Computed properties of Sr2AlBiO6 (P4/mmm)

This crystal was derived from Sr2AlTaO6 (P4/mmm) by replacing Ta by Bi.

Method
PBEsol: plane-wave DFT (VASP), gave the structure
MACE-MPA-0: machine-learned potential, relaxed for itself

Computing times, on virtual CPUs of a shared server
Method | k-points | One run
PBEsol (VASP) | 8×8×4 | 2.7 min on 1 CPU
r2SCAN (VASP) | 8×8×4 | 3.3 min on 2 CPUs
MACE-MPA-0 | n/a | under 1 s on 1 CPU
One run is the wall time to compute the 10-atom cell from scratch, at fixed geometry with those k-points, plus any analysis of its bands, orbitals and charges, which differs between methods.

A machine-learned potential finds that this structure, once disturbed, distorts and gains at least 72 meV per atom. The density of states is a broadened average over interpolated bands, and can be 20% or more from the value at the Fermi level itself. The orbitals' densities at the program's own Fermi level add up to more than the PBEsol density of states. Two such values in three are over 10% too low, and some by half.

Structure
The crystal is tetragonal (P4/mmm). Its primitive cell in extended XYZ format, in Å:
10
Lattice="4.0289 0 0 0 0 -4.0289 0 7.9605 0" pbc="T T T"
O 2.014 0 0
O 2.014 3.98 0
O 0 0 -2.014
O 0 3.98 -2.014
O 2.014 5.89 -2.014
O 2.014 2.071 -2.014
Al 2.014 3.98 -2.014
Sr 0 5.67 0
Sr 0 2.29 0
Bi 2.014 0 -2.014

Stability
At 0 K, MACE-MPA-0 finds it unstable, with imaginary vibration at the zone centre (down to 79i cm⁻¹).

Properties
Property | PBEsol | MACE-MPA-0
Formation energy (eV/atom) | −2.280 | −2.318
Volume per atom (Å³) | 12.92 | 13.48
Bulk modulus (GPa) | n/a | 127
Density of states at E_F (states/eV per atom) | 0.08 | n/a

It has no band gap in PBEsol, and the states at the Fermi level are mainly O p. Local-orbital PBE in the program SIESTA disagrees on the density of states at E_F, giving 0.29 states/eV per atom.